Relaxed structures: Bi3SbSe3Te3

Films of Bi3SbSe3Te3 with (010) faces were cut to different thicknesses. Each has the bulk's composition, and bare surfaces. Indices refer to the conventional cell of the ordered crystal (Cm). The in-plane lattice was held at the bulk's, and all atoms relaxed.

Bi3SbSe3Te3 (Cm), relaxed in PBEsol (VASP):
{"group": "Cm", "cell": {"a": 19.846, "b": 4.223, "c": 7.309, "beta": 97.85}, "sites": [["Bi", "2a", 0.0971, 0, 0.6983], ["Bi", "2a", 0.1016, 0.5, 0.2062], ["Bi", "2a", 0.4016, 0.5, 0.3101], ["Sb", "2a", 0.3991, 0, 0.7872], ["Se", "2a", 0.0009, 0.5, 0.4999], ["Se", "2a", 0.1743, 0.5, 0.8943], ["Se", "2a", 0.3217, 0.5, 0.6109], ["Te", "2a", 0.1942, 0, 0.4063], ["Te", "2a", 0.3135, 0, 0.0901], ["Te", "2a", 0.496, 0.5, 0.9967]]}

The (010) surface of Bi3SbSe3Te3 (Cm), 4.2 Å film, relaxed in PBEsol (VASP):
20
Lattice="7.3077 -0.0055 0 -2.6966 19.6608 0 0 0 15.116" pbc="T T F"
Te 3.802 6.228 5.396
Bi 1.497 8.065 5.475
Te -1.363 9.964 5.483
Bi 3.024 11.737 5.795
Se 0.789 13.32 6.082
Se 0.205 6.392 7.062
Bi 5.179 7.794 7.291
Se 2.316 9.723 7.448
Te 5.805 3.514 7.458
Sb 0.844 1.88 7.565
Sb -0.504 11.711 7.551
Te 4.457 13.345 7.658
Se 0.967 19.553 7.668
Bi 3.831 17.625 7.825
Se -1.143 16.223 8.054
Se 2.137 3.489 9.034
Bi 4.373 1.907 9.321
Te -0.015 0.134 9.633
Bi 0.149 17.896 9.641
Te 2.454 16.058 9.72

The (010) surface of Bi3SbSe3Te3 (Cm), 6.3 Å film, relaxed in PBEsol (VASP):
30
Lattice="7.3077 -0.0055 0 -2.6966 19.6608 0 0 0 17.232" pbc="T T F"
Te 5.489 4.067 5.635
Te 2.651 5.319 5.617
Sb 1.105 3.03 6.24
Te 4.431 8.541 6.303
Bi -0.476 6.771 6.493
Se 3.146 1.065 6.626
Se -1.85 17.253 6.562
Bi 3.234 18.564 6.636
Se 4.245 12.665 6.69
Bi -1.028 10.993 7.108
Te 6.882 0.926 8.616
Bi 4.247 2.639 8.616
Se 1.665 4.101 8.616
Se 5.89 5.439 8.616
Bi 3.249 7.028 8.616
Se 0.809 8.464 8.616
Sb 2.964 11.511 8.616
Te 0.665 13.163 8.616
Te 1.85 16.803 8.616
Bi -0.561 18.732 8.616
Bi -1.028 10.993 10.124
Se 4.245 12.665 10.542
Se 3.146 1.065 10.606
Bi 3.234 18.564 10.596
Bi -0.476 6.771 10.739
Se -1.85 17.253 10.67
Te 4.431 8.541 10.929
Sb 1.105 3.03 10.992
Te 5.489 4.067 11.597
Te 2.651 5.319 11.615

The (010) surface of Bi3SbSe3Te3 (Cm), 8.5 Å film, relaxed in PBEsol (VASP):
40
Lattice="7.3077 -0.0055 0 -2.6966 19.6608 0 0 0 19.348" pbc="T T F"
Te 3.589 6.504 4.76
Bi 1.263 8.248 5.148
Te -1.314 10.423 5.174
Bi 3.051 11.909 5.442
Se 1.03 13.747 6.037
Se -0.015 6.528 6.745
Bi 4.926 8.002 6.81
Se 2.27 9.891 7.134
Sb -0.383 12.065 7.343
Te 4.45 13.566 7.317
Te 6.026 3.191 7.482
Sb 0.988 1.477 7.666
Bi 3.718 17.367 8.049
Se 1.022 19.265 7.993
Se -1.153 16.081 8.096
Se 2.201 3.202 9.101
Te 3.88 6.06 9.13
Bi 1.374 7.768 9.372
Bi 4.558 1.75 9.505
Te -1.327 9.683 9.515
Bi 3.21 11.58 9.843
Te -2.675 19.513 9.833
Bi 0.026 17.599 9.976
Se 0.852 13.033 10.247
Te 2.532 15.89 10.218
Se 0.195 6.251 11.253
Bi 5.066 7.536 11.299
Se 2.37 9.434 11.355
Sb -0.361 11.307 11.682
Te 4.678 13.022 11.866
Sb 0.965 2.235 12.005
Te 5.798 3.735 12.032
Se 3.618 0.061 12.214
Bi 3.578 17.833 12.539
Se -1.363 16.358 12.603
Se 2.378 3.917 13.311
Bi 4.399 2.079 13.906
Te 0.034 0.593 14.174
Bi -0.086 18.078 14.2
Te 2.241 16.334 14.588
